Crystal record: YTeF (Cmcm)

This crystal was derived from YSeF (Pnma) by replacing Se by Te.

Method
The DFT code relaxed the cell in PBEsol, with the DFT code's soft PAW datasets, plane waves to 420 eV, Gaussian smearing of 0.02 eV. A copy was also relaxed with the hybrid HSE06, the machine-learned potential PET-MAD-S 1.6 and r2SCAN.

Computing times, on virtual CPUs of a shared AMD EPYC server
Method | k-points | One run
PBEsol | 3×7×5 | 44 s on 1 CPU
r2SCAN | 3×7×5 | 35 s on 1 CPU
HSE06 | 2×4×3 | 50 s on 2 CPUs
HISS | 2×4×3 | 54 s on 2 CPUs
PET-MAD-S 1.6 | n/a | under 1 s on 1 CPU
One run is the wall time to compute the 12-atom cell from scratch, at fixed geometry with those k-points, plus any analysis of its bands, orbitals and charges, which differs between methods. Semilocal runs correct the energies, forces and stresses of HSE06 and HISS for a coarse k-mesh, and a single run's time leaves them out.

Spin-orbit coupling is left out of the properties listed below, though the crystal holds Te. The HSE06 k-mesh is coarse, which can put its gap about 0.05 eV off.

Structure
The crystal is orthorhombic, Cmcm (No. 63), with a = 5.997 Å, b = 11.614 Å, c = 4.137 Å. Its sites are F 4c (0, 0.0578, 3/4); Te 4c (0, 0.6567, 1/4); Y 4c (0, 0.1414, 1/4). Y has 3 F at 2.28 to 2.31 and 4 Te at 3.00 to 3.13 Å.

Properties
Property | Method and value
Band gap (eV) | PBEsol gives 1.29, HSE06 gives 2.17, r2SCAN gives 1.74
Formation energy (eV/atom) | PBEsol gives −2.606, HSE06 gives −2.845, PET-MAD-S 1.6 gives −2.957, r2SCAN gives −2.917
Volume per atom (Å³) | PBEsol gives 24.01, HSE06 gives 24.93, PET-MAD-S 1.6 gives 25.07, r2SCAN gives 24.86
Mean static permittivity | PBEsol gives 14.8, r2SCAN gives 13.3
Bulk modulus (GPa) | PBEsol gives 48, HSE06 gives 47, PET-MAD-S 1.6 gives 48, r2SCAN gives 50
Harmonic-mean hole mass (m_e) | PBEsol gives 0.40, HSE06 gives 0.43, r2SCAN gives 0.45
Mean electronic permittivity | PBEsol gives 6.67, r2SCAN gives 5.79

In PBEsol the valence edge is mainly Te p; the conduction edge is mainly Y d.

Stability
At 0 K, PBEsol finds no imaginary vibration at the zone centre.